Relaxed structures: HfZrSnN

One point defect at a time was put into HfZrSnN: Sn-on-Zr antisite; Zr-on-Hf antisite. The perfect cell has 32 atoms. Its lattice was held, and the atoms relaxed.

HfZrSnN (P-6m2), relaxed in PBEsol:
{"group": "P-6m2", "cell": {"a": 3.254, "c": 14.475}, "sites": [["Hf", "2i", "2/3", "1/3", 0.3366], ["N", "2h", "1/3", "2/3", 0.2547], ["Sn", "1b", 0, 0, 0.5], ["Sn", "1e", "2/3", "1/3", 0], ["Zr", "2g", 0, 0, 0.166]]}

A neutral Sn-on-Zr antisite in HfZrSnN (P-6m2), 32-atom cell, relaxed in r2SCAN:
{"group": "P3m1", "cell": {"a": 6.56, "c": 14.562}, "sites": [["Hf", "1b", "1/3", "2/3", 0.3508], ["Hf", "1b", "1/3", "2/3", 0.6581], ["Hf", "3d", 0.3225, 0.1612, 0.3327], ["Hf", "3d", 0.3311, 0.1656, 0.6624], ["N", "1c", "2/3", "1/3", 0.257], ["N", "1c", "2/3", "1/3", 0.7415], ["N", "3d", 0.1675, 0.335, 0.7424], ["N", "3d", 0.1856, 0.3711, 0.2691], ["Sn", "1a", 0, 0, 0.1523], ["Sn", "1a", 0, 0, 0.4987], ["Sn", "1b", "1/3", "2/3", 0.0017], ["Sn", "3d", 0.345, 0.1725, 0.9945], ["Sn", "3d", 0.5061, 0.0122, 0.5009], ["Zr", "1a", 0, 0, 0.8338], ["Zr", "3d", 0.0013, 0.5007, 0.1692], ["Zr", "3d", 0.0027, 0.5014, 0.8308]]}

A neutral Sn-on-Zr antisite in HfZrSnN (P-6m2), 32-atom cell, relaxed in PBEsol:
{"group": "P3m1", "cell": {"a": 6.507, "c": 14.475}, "sites": [["Hf", "1b", "1/3", "2/3", 0.3483], ["Hf", "1b", "1/3", "2/3", 0.6598], ["Hf", "3d", 0.3281, 0.164, 0.3349], ["Hf", "3d", 0.332, 0.166, 0.6625], ["N", "1c", "2/3", "1/3", 0.255], ["N", "1c", "2/3", "1/3", 0.7433], ["N", "3d", 0.1668, 0.3336, 0.7436], ["N", "3d", 0.1811, 0.3623, 0.2662], ["Sn", "1a", 0, 0, 0.1499], ["Sn", "1a", 0, 0, 0.4991], ["Sn", "1b", "1/3", "2/3", 0.0019], ["Sn", "3d", 0.346, 0.173, 0.9943], ["Sn", "3d", 0.5041, 0.0082, 0.501], ["Zr", "1a", 0, 0, 0.8338], ["Zr", "3d", 0.0014, 0.5007, 0.1699], ["Zr", "3d", 0.0023, 0.5011, 0.8307]]}

A neutral Zr-on-Hf antisite in HfZrSnN (P-6m2), 32-atom cell, relaxed in r2SCAN:
{"group": "P3m1", "cell": {"a": 6.56, "c": 14.562}, "sites": [["Hf", "1b", "1/3", "2/3", 0.6634], ["Hf", "3d", 0.333, 0.1665, 0.6636], ["Hf", "3d", 0.3333, 0.1667, 0.3365], ["N", "1c", "2/3", "1/3", 0.2557], ["N", "1c", "2/3", "1/3", 0.7442], ["N", "3d", 0.1632, 0.3264, 0.2544], ["N", "3d", 0.1667, 0.3335, 0.7443], ["Sn", "1a", 0, 0, 0.5002], ["Sn", "1b", "1/3", "2/3", 0], ["Sn", "3d", 0.3345, 0.1673, 0], ["Sn", "3d", 0.5006, 0.0012, 0.5006], ["Zr", "1a", 0, 0, 0.1647], ["Zr", "1a", 0, 0, 0.8344], ["Zr", "1b", "1/3", "2/3", 0.338], ["Zr", "3d", 0.0012, 0.5006, 0.1662], ["Zr", "3d", 0.5, 0, 0.8342]]}

A neutral Zr-on-Hf antisite in HfZrSnN (P-6m2), 32-atom cell, relaxed in PBEsol:
{"group": "P3m1", "cell": {"a": 6.507, "c": 14.475}, "sites": [["Hf", "1a", 0, 0, 0.6636], ["Hf", "3d", 0.5001, 0.0002, 0.6638], ["Hf", "3d", 0.5001, 0.0003, 0.3363], ["N", "1b", "1/3", "2/3", 0.2546], ["N", "1b", "1/3", "2/3", 0.7454], ["N", "3d", 0.3333, 0.1666, 0.7455], ["N", "3d", 0.3386, 0.1693, 0.2535], ["Sn", "1a", 0, 0, 0], ["Sn", "1c", "2/3", "1/3", 0.5002], ["Sn", "3d", 0.001, 0.5005, 0.9999], ["Sn", "3d", 0.1672, 0.3344, 0.5005], ["Zr", "1a", 0, 0, 0.3376], ["Zr", "1c", "2/3", "1/3", 0.1648], ["Zr", "1c", "2/3", "1/3", 0.8344], ["Zr", "3d", 0.1663, 0.3325, 0.1661], ["Zr", "3d", 0.1667, 0.3333, 0.8342]]}
